Relaxed structures: Co3Al

Films of Co3Al with (111) faces were cut to different thicknesses. Each has the bulk's composition, and bare surfaces. The in-plane lattice was held at the bulk's, and all atoms relaxed.

The (111) surface of Co3Al (Pm-3m), 4.1 Å film, spin-polarized, relaxed in PBEsol (Quantum ESPRESSO):
8
Lattice="4.992 0 0 -2.496 4.3232 0 0 0 15.0362" pbc="T T F"
Al 2.496 1.441 6.29
Co 0 1.437 6.589
Co -1.251 3.605 6.589
Co 1.251 3.605 6.589
Co 2.496 0.004 8.448
Co 1.251 2.16 8.448
Co 3.741 2.16 8.448
Al 0 0 8.746

The (111) surface of Co3Al (Pm-3m), 6.1 Å film, spin-polarized, relaxed in PBEsol (Quantum ESPRESSO):
12
Lattice="4.992 0 0 -2.496 4.3232 0 0 0 17.0724" pbc="T T F"
Al 2.496 1.441 6.371
Co 0 1.47 6.553
Co -1.223 3.589 6.553
Co 1.223 3.589 6.553
Al 0 0 8.536
Co 2.496 0 8.536
Co -1.248 2.162 8.536
Co 1.248 2.162 8.536
Co 1.273 0.735 10.519
Co 3.719 0.735 10.519
Co 2.496 2.854 10.519
Al 0 2.882 10.701

The (111) surface of Co3Al (Pm-3m), 8.1 Å film, spin-polarized, relaxed in PBEsol (Quantum ESPRESSO):
16
Lattice="4.992 0 0 -2.496 4.3232 0 0 0 19.1085" pbc="T T F"
Al 2.496 1.441 6.284
Co 0 1.446 6.586
Co -1.242 3.599 6.586
Co 1.242 3.599 6.586
Co 2.496 0.053 8.474
Co 1.293 2.136 8.473
Co 3.699 2.136 8.473
Al 0 0 8.659
Al 0 2.883 10.449
Co 1.293 0.747 10.636
Co 3.699 0.747 10.636
Co 2.496 2.83 10.635
Co 0 1.437 12.523
Co -1.254 3.607 12.522
Co 1.254 3.607 12.522
Al 2.496 1.442 12.825
